Relaxed structures: C10H6Br2AgI4N2

In C10H6Br2AgI4N2 at 1 GPa, every I atom was replaced by Cl or At. Each began in the structure of C10H6Br2AgI4N2, and the atoms and the lattice relaxed at 1 GPa within its symmetry.

C10H6Br2AgCl4N2 (P-1), at 1 GPa, relaxed in r2SCAN+D3(BJ):
{"group": "P-1", "cell": {"a": 6.245, "b": 7.512, "c": 8.513, "alpha": 107.6, "beta": 98.82, "gamma": 106.0}, "sites": [["Ag", "1g", 0, 0.5, 0.5], ["Br", "2i", 0.1866, 0.2537, 0.3479], ["C", "2i", 0.0539, 0.2874, 0.9242], ["C", "2i", 0.0888, 0.3712, 0.802], ["C", "2i", 0.1685, 0.8248, 0.0876], ["C", "2i", 0.2985, 0.7548, 0.3353], ["C", "2i", 0.3462, 0.8447, 0.2189], ["Cl", "2i", 0.3582, 0.5167, 0.8078], ["Cl", "2i", 0.3725, 0.0185, 0.7581], ["H", "2i", 0.1953, 0.3088, 0.0265], ["H", "2i", 0.2026, 0.8933, 0.995], ["H", "2i", 0.4334, 0.7631, 0.4368], ["N", "2i", 0.0818, 0.6508, 0.3242]]}

C10H6Br2AgCl4N2 (P-1), at 1 GPa, relaxed in rVV10:
{"group": "P-1", "cell": {"a": 6.205, "b": 7.615, "c": 8.517, "alpha": 108.1, "beta": 98.2, "gamma": 106.2}, "sites": [["Ag", "1g", 0, 0.5, 0.5], ["Br", "2i", 0.1963, 0.2532, 0.3451], ["C", "2i", 0.0502, 0.2856, 0.9241], ["C", "2i", 0.0868, 0.3708, 0.8029], ["C", "2i", 0.175, 0.8278, 0.0886], ["C", "2i", 0.3052, 0.7568, 0.3357], ["C", "2i", 0.3539, 0.8476, 0.2199], ["Cl", "2i", 0.3602, 0.0137, 0.7557], ["Cl", "2i", 0.3609, 0.5171, 0.8088], ["H", "2i", 0.1925, 0.3065, 0.0264], ["H", "2i", 0.2101, 0.8972, 0.9964], ["H", "2i", 0.4413, 0.7654, 0.4373], ["N", "2i", 0.0855, 0.6512, 0.3237]]}

C10H6Br2AgAt4N2 (P-1), at 1 GPa, relaxed in r2SCAN+D3(BJ):
{"group": "P-1", "cell": {"a": 6.643, "b": 8.598, "c": 8.668, "alpha": 68.95, "beta": 73.85, "gamma": 89.89}, "sites": [["Ag", "1g", 0, 0.5, 0.5], ["At", "2i", 0.3725, 0.7617, 0.9755], ["At", "2i", 0.4111, 0.7658, 0.4493], ["Br", "2i", 0.1188, 0.2946, 0.7651], ["C", "2i", 0.0584, 0.9016, 0.6866], ["C", "2i", 0.0948, 0.785, 0.6083], ["C", "2i", 0.1428, 0.1014, 0.2078], ["C", "2i", 0.2552, 0.3277, 0.273], ["C", "2i", 0.3018, 0.2184, 0.1869], ["H", "2i", 0.1724, 0.0127, 0.1438], ["H", "2i", 0.1838, 0.9931, 0.6668], ["H", "2i", 0.3732, 0.4199, 0.2636], ["N", "2i", 0.0597, 0.325, 0.372]]}

C10H6Br2AgAt4N2 (P-1), at 1 GPa, relaxed in rVV10:
{"group": "P-1", "cell": {"a": 6.649, "b": 8.595, "c": 8.64, "alpha": 110.86, "beta": 105.99, "gamma": 90.68}, "sites": [["Ag", "1g", 0, 0.5, 0.5], ["At", "2i", 0.3631, 0.7621, 0.0212], ["At", "2i", 0.4138, 0.7681, 0.5518], ["Br", "2i", 0.129, 0.2951, 0.2272], ["C", "2i", 0.0577, 0.9051, 0.3109], ["C", "2i", 0.0935, 0.7877, 0.3895], ["C", "2i", 0.1448, 0.0984, 0.7952], ["C", "2i", 0.26, 0.3275, 0.7301], ["C", "2i", 0.3055, 0.217, 0.8162], ["H", "2i", 0.1739, 0.009, 0.8595], ["H", "2i", 0.1844, 0.9979, 0.3308], ["H", "2i", 0.3795, 0.4211, 0.74], ["N", "2i", 0.0628, 0.3242, 0.6304]]}

C10H6Br2AgAt4N2 (P-1), at 1 GPa, relaxed in HSE06+D3(BJ):
{"group": "P-1", "cell": {"a": 6.58, "b": 8.521, "c": 8.585, "alpha": 111.02, "beta": 106.21, "gamma": 90.24}, "sites": [["Ag", "1g", 0, 0.5, 0.5], ["At", "2i", 0.3685, 0.762, 0.022], ["At", "2i", 0.4128, 0.7674, 0.5512], ["Br", "2i", 0.1237, 0.2975, 0.235], ["C", "2i", 0.0598, 0.9037, 0.3121], ["C", "2i", 0.0961, 0.7864, 0.3911], ["C", "2i", 0.1428, 0.0997, 0.7944], ["C", "2i", 0.2571, 0.3274, 0.7288], ["C", "2i", 0.304, 0.2177, 0.8159], ["H", "2i", 0.1721, 0.0103, 0.8589], ["H", "2i", 0.1869, 0.996, 0.3324], ["H", "2i", 0.3771, 0.4203, 0.7387], ["N", "2i", 0.0605, 0.3242, 0.6291]]}
